Relaxed structures: Rh3CoGa4

Films of Rh3CoGa4 with (110) faces were cut to different thicknesses. Each has the bulk's composition, and bare surfaces. The in-plane lattice was held at the bulk's, and all atoms relaxed.

The (110) surface of Rh3CoGa4 (P4/mmm), 4.2 Å film, spin-polarized, relaxed in r2SCAN:
16
Lattice="11.9197 0 0 0 4.1962 0 0 0 15.1002" pbc="T T F"
Ga 1.547 0 6.406
Ga 4.475 0 6.416
Ga 7.444 0 6.416
Ga 10.372 0 6.406
Rh 2.947 2.098 6.532
Rh 8.973 2.098 6.532
Rh 5.96 2.098 6.559
Co 0 2.098 6.708
Co 0 0 8.393
Rh 5.96 0 8.541
Rh 2.947 0 8.569
Rh 8.973 0 8.569
Ga 1.547 2.098 8.694
Ga 4.475 2.098 8.684
Ga 7.444 2.098 8.684
Ga 10.372 2.098 8.694

The (110) surface of Rh3CoGa4 (P4/mmm), 4.2 Å film, spin-polarized, relaxed in PBEsol:
16
Lattice="11.7514 0 0 0 4.1996 0 0 0 15.1002" pbc="T T F"
Ga 1.471 0 6.344
Ga 10.28 0 6.344
Ga 4.388 0 6.397
Ga 7.363 0 6.397
Rh 2.87 2.1 6.568
Rh 5.876 2.1 6.583
Rh 8.882 2.1 6.568
Co 0 2.1 6.817
Co 0 0 8.283
Rh 2.87 0 8.532
Rh 5.876 0 8.517
Rh 8.882 0 8.532
Ga 4.388 2.1 8.703
Ga 7.363 2.1 8.703
Ga 1.471 2.1 8.756
Ga 10.28 2.1 8.756

The (110) surface of Rh3CoGa4 (P4/mmm), 6.3 Å film, spin-polarized, relaxed in r2SCAN:
24
Lattice="11.9197 0 0 0 4.1962 0 0 0 17.2004" pbc="T T F"
Ga 1.392 0 6.414
Ga 4.424 0 6.401
Ga 7.495 0 6.401
Ga 10.528 0 6.414
Co 0 2.098 6.593
Rh 2.901 2.098 6.591
Rh 5.96 2.098 6.604
Rh 9.019 2.098 6.591
Co 0 0 8.6
Rh 2.904 0 8.6
Rh 5.96 0 8.6
Rh 9.015 0 8.6
Ga 1.385 2.098 8.6
Ga 4.426 2.098 8.6
Ga 7.494 2.098 8.6
Ga 10.535 2.098 8.6
Co 0 2.098 10.607
Rh 2.901 2.098 10.61
Rh 5.96 2.098 10.596
Rh 9.019 2.098 10.61
Ga 1.392 0 10.786
Ga 4.424 0 10.799
Ga 7.495 0 10.799
Ga 10.528 0 10.786

The (110) surface of Rh3CoGa4 (P4/mmm), 6.3 Å film, spin-polarized, relaxed in PBEsol:
24
Lattice="11.7514 0 0 0 4.1996 0 0 0 17.2004" pbc="T T F"
Ga 1.354 0 6.412
Ga 4.359 0 6.388
Ga 7.392 0 6.388
Ga 10.398 0 6.412
Rh 2.854 2.1 6.595
Rh 5.876 2.1 6.598
Rh 8.898 2.1 6.595
Co 0 2.1 6.673
Co 0 0 8.6
Rh 2.876 0 8.6
Rh 5.876 0 8.6
Rh 8.875 0 8.6
Ga 1.377 2.1 8.6
Ga 4.368 2.1 8.6
Ga 7.383 2.1 8.6
Ga 10.374 2.1 8.6
Co 0 2.1 10.528
Rh 2.854 2.1 10.606
Rh 5.876 2.1 10.603
Rh 8.898 2.1 10.606
Ga 1.354 0 10.788
Ga 4.359 0 10.813
Ga 7.392 0 10.813
Ga 10.398 0 10.788

The (110) surface of Rh3CoGa4 (P4/mmm), 8.4 Å film, spin-polarized, relaxed in r2SCAN:
32
Lattice="11.9197 0 0 0 4.1962 0 0 0 19.3006" pbc="T T F"
Ga 1.39 0 6.405
Ga 4.417 0 6.361
Ga 7.502 0 6.361
Ga 10.53 0 6.405
Co 0 2.098 6.621
Rh 2.891 2.098 6.591
Rh 5.96 2.098 6.576
Rh 9.029 2.098 6.591
Co 0 0 8.644
Rh 2.917 0 8.649
Rh 5.96 0 8.641
Rh 9.003 0 8.649
Ga 1.391 2.098 8.601
Ga 4.439 2.098 8.573
Ga 7.481 2.098 8.573
Ga 10.529 2.098 8.601
Ga 1.391 0 10.699
Ga 4.439 0 10.727
Ga 7.481 0 10.727
Ga 10.529 0 10.699
Co 0 2.098 10.657
Rh 2.917 2.098 10.652
Rh 5.96 2.098 10.659
Rh 9.003 2.098 10.652
Co 0 0 12.679
Rh 2.891 0 12.71
Rh 5.96 0 12.725
Rh 9.029 0 12.71
Ga 1.39 2.098 12.895
Ga 4.417 2.098 12.94
Ga 7.502 2.098 12.94
Ga 10.53 2.098 12.895

The (110) surface of Rh3CoGa4 (P4/mmm), 8.4 Å film, spin-polarized, relaxed in PBEsol:
32
Lattice="11.7514 0 0 0 4.1996 0 0 0 19.3006" pbc="T T F"
Ga 4.352 0 6.35
Ga 7.399 0 6.35
Ga 1.345 0 6.389
Ga 10.407 0 6.389
Rh 2.84 2.1 6.601
Rh 5.876 2.1 6.581
Rh 8.911 2.1 6.601
Co 0 2.1 6.691
Rh 2.884 0 8.636
Rh 5.876 0 8.634
Rh 8.868 0 8.636
Ga 1.368 2.1 8.623
Ga 4.375 2.1 8.581
Ga 7.377 2.1 8.581
Ga 10.383 2.1 8.623
Co 0 0 8.654
Co 0 2.1 10.646
Ga 1.368 0 10.678
Ga 4.375 0 10.72
Ga 7.377 0 10.72
Ga 10.383 0 10.678
Rh 2.884 2.1 10.665
Rh 5.876 2.1 10.667
Rh 8.868 2.1 10.665
Co 0 0 12.61
Rh 2.84 0 12.7
Rh 5.876 0 12.719
Rh 8.911 0 12.7
Ga 1.345 2.1 12.911
Ga 10.407 2.1 12.911
Ga 4.352 2.1 12.951
Ga 7.399 2.1 12.951

The (110) surface of Rh3CoGa4 (P4/mmm), 10.5 Å film, spin-polarized, relaxed in r2SCAN (doubtful):
40
Lattice="11.9197 0 0 0 4.1962 0 0 0 21.4008" pbc="T T F"
Ga 4.422 0 6.329
Ga 7.497 0 6.329
Ga 1.389 0 6.416
Ga 10.531 0 6.416
Rh 2.888 2.098 6.594
Rh 5.96 2.098 6.563
Rh 9.032 2.098 6.594
Co 0 2.098 6.665
Rh 5.96 0 8.626
Ga 1.41 2.098 8.625
Ga 4.446 2.098 8.56
Ga 7.473 2.098 8.56
Ga 10.51 2.098 8.625
Co 0 0 8.681
Rh 2.931 0 8.652
Rh 8.989 0 8.652
Ga 1.4 0 10.7
Ga 4.457 0 10.7
Ga 7.463 0 10.7
Ga 10.52 0 10.7
Co 0 2.098 10.7
Rh 2.95 2.098 10.7
Rh 5.96 2.098 10.7
Rh 8.97 2.098 10.7
Co 0 0 12.72
Rh 2.931 0 12.748
Rh 8.989 0 12.748
Rh 5.96 0 12.775
Ga 1.41 2.098 12.776
Ga 4.446 2.098 12.841
Ga 7.473 2.098 12.841
Ga 10.51 2.098 12.776
Co 0 2.098 14.736
Rh 2.888 2.098 14.807
Rh 5.96 2.098 14.838
Rh 9.032 2.098 14.807
Ga 1.389 0 14.985
Ga 10.531 0 14.985
Ga 4.422 0 15.072
Ga 7.497 0 15.072

The (110) surface of Rh3CoGa4 (P4/mmm), 10.5 Å film, spin-polarized, relaxed in PBEsol:
40
Lattice="11.7514 0 0 0 4.1996 0 0 0 21.4008" pbc="T T F"
Ga 4.337 0 6.335
Ga 7.415 0 6.335
Ga 1.339 0 6.388
Ga 10.412 0 6.388
Rh 2.831 2.1 6.611
Rh 5.876 2.1 6.575
Rh 8.92 2.1 6.611
Co 0 2.1 6.719
Rh 5.876 0 8.626
Ga 1.369 2.1 8.637
Ga 4.375 2.1 8.565
Ga 7.377 2.1 8.565
Ga 10.383 2.1 8.637
Co 0 0 8.689
Rh 2.877 0 8.65
Rh 8.875 0 8.65
Ga 1.365 0 10.7
Ga 4.382 0 10.7
Ga 7.369 0 10.7
Ga 10.387 0 10.7
Co 0 2.1 10.7
Rh 2.898 2.1 10.7
Rh 5.876 2.1 10.7
Rh 8.854 2.1 10.7
Co 0 0 12.712
Rh 2.877 0 12.751
Rh 5.876 0 12.774
Rh 8.875 0 12.751
Ga 1.369 2.1 12.764
Ga 4.375 2.1 12.836
Ga 7.377 2.1 12.836
Ga 10.383 2.1 12.764
Co 0 2.1 14.681
Rh 2.831 2.1 14.789
Rh 5.876 2.1 14.825
Rh 8.92 2.1 14.789
Ga 1.339 0 15.013
Ga 10.412 0 15.013
Ga 4.337 0 15.066
Ga 7.415 0 15.066
